Relaxed structures: Cs2ClBr

Biaxial strain was applied to Cs2ClBr in the (001) plane. Positive strain is tensile. The atoms and the rest of the lattice relaxed, so that the only stress is the imposed one.

Cs2ClBr (P4mm), -0.5% biaxial strain in the (001) plane, relaxed in PBE (GPAW):
{"group": "P4mm", "cell": {"a": 4.271, "c": 25.851}, "sites": [["Br", "1b", 0.5, 0.5, 0.08], ["Br", "1b", 0.5, 0.5, 0.2517], ["Br", "1b", 0.5, 0.5, 0.585], ["Cl", "1b", 0.5, 0.5, 0.4183], ["Cl", "1b", 0.5, 0.5, 0.7516], ["Cl", "1b", 0.5, 0.5, 0.9134], ["Cs", "1a", 0, 0, 0.1659], ["Cs", "1a", 0, 0, 0.3378], ["Cs", "1a", 0, 0, 0.4988], ["Cs", "1a", 0, 0, 0.6711], ["Cs", "1a", 0, 0, 0.8325], ["Cs", "1a", 0, 0, 0.9939]]}

Cs2ClBr (P4mm), -1% biaxial strain in the (001) plane, relaxed in PBE (GPAW):
{"group": "P4mm", "cell": {"a": 4.25, "c": 25.903}, "sites": [["Br", "1b", 0.5, 0.5, 0.08], ["Br", "1b", 0.5, 0.5, 0.2517], ["Br", "1b", 0.5, 0.5, 0.585], ["Cl", "1b", 0.5, 0.5, 0.4184], ["Cl", "1b", 0.5, 0.5, 0.7516], ["Cl", "1b", 0.5, 0.5, 0.9133], ["Cs", "1a", 0, 0, 0.1659], ["Cs", "1a", 0, 0, 0.3379], ["Cs", "1a", 0, 0, 0.4988], ["Cs", "1a", 0, 0, 0.6712], ["Cs", "1a", 0, 0, 0.8325], ["Cs", "1a", 0, 0, 0.9938]]}

Cs2ClBr (P4mm), -1.5% biaxial strain in the (001) plane, relaxed in PBE (GPAW):
{"group": "P4mm", "cell": {"a": 4.229, "c": 25.957}, "sites": [["Br", "1b", 0.5, 0.5, 0.0799], ["Br", "1b", 0.5, 0.5, 0.2518], ["Br", "1b", 0.5, 0.5, 0.585], ["Cl", "1b", 0.5, 0.5, 0.4184], ["Cl", "1b", 0.5, 0.5, 0.7516], ["Cl", "1b", 0.5, 0.5, 0.9132], ["Cs", "1a", 0, 0, 0.1658], ["Cs", "1a", 0, 0, 0.338], ["Cs", "1a", 0, 0, 0.4988], ["Cs", "1a", 0, 0, 0.6712], ["Cs", "1a", 0, 0, 0.8324], ["Cs", "1a", 0, 0, 0.9937]]}

Cs2ClBr (P4mm), -1.5% biaxial strain in the (001) plane, other dimensions held, relaxed in PBE (GPAW):
{"group": "P4mm", "cell": {"a": 4.229, "c": 25.803}, "sites": [["Br", "1b", 0.5, 0.5, 0.0799], ["Br", "1b", 0.5, 0.5, 0.2518], ["Br", "1b", 0.5, 0.5, 0.585], ["Cl", "1b", 0.5, 0.5, 0.4184], ["Cl", "1b", 0.5, 0.5, 0.7516], ["Cl", "1b", 0.5, 0.5, 0.9133], ["Cs", "1a", 0, 0, 0.1658], ["Cs", "1a", 0, 0, 0.338], ["Cs", "1a", 0, 0, 0.4988], ["Cs", "1a", 0, 0, 0.6712], ["Cs", "1a", 0, 0, 0.8324], ["Cs", "1a", 0, 0, 0.9937]]}
